Relaxed structures: GeSi5

One point defect at a time was put into GeSi5: Si vacancy (site 3 of 5); H interstitial. The perfect cell has 24 atoms. Its lattice was held, and the atoms relaxed.

A neutral Si vacancy (site 3 of 5) in GeSi5 (P3m1), 24-atom cell, relaxed in PBE (GPAW):
{"group": "P3m1", "cell": {"a": 7.807, "c": 9.557}, "sites": [["Ge", "1a", 0, 0, 0.7892], ["Ge", "3d", 0.5054, 0.0108, 0.8495], ["Si", "1b", "1/3", "2/3", 0.1521], ["Si", "1b", "1/3", "2/3", 0.9086], ["Si", "1c", "2/3", "1/3", 0.2454], ["Si", "1c", "2/3", "1/3", 0.4919], ["Si", "3d", 0.1707, 0.3414, 0.2477], ["Si", "3d", 0.2172, 0.4344, 0.4867], ["Si", "3d", 0.3093, 0.1546, 0.9239], ["Si", "3d", 0.3307, 0.1653, 0.1722], ["Si", "3d", 0.5087, 0.0173, 0.5979]]}

A neutral H interstitial in GeSi5 (P3m1), 24-atom cell, spin-polarized, relaxed in PBE (GPAW):
{"group": "P3m1", "cell": {"a": 7.807, "c": 9.557}, "sites": [["Ge", "1a", 0, 0, 0.895], ["Ge", "3d", 0.0023, 0.5012, 0.8359], ["H", "1a", 0, 0, 0.7102], ["Si", "1a", 0, 0, 0.5431], ["Si", "1b", "1/3", "2/3", 0.1683], ["Si", "1b", "1/3", "2/3", 0.9238], ["Si", "1c", "2/3", "1/3", 0.2623], ["Si", "1c", "2/3", "1/3", 0.5073], ["Si", "3d", 0, 0.5, 0.5829], ["Si", "3d", 0.1678, 0.3355, 0.2495], ["Si", "3d", 0.1706, 0.3413, 0.4957], ["Si", "3d", 0.3372, 0.1686, 0.1779], ["Si", "3d", 0.3462, 0.1731, 0.9325]]}
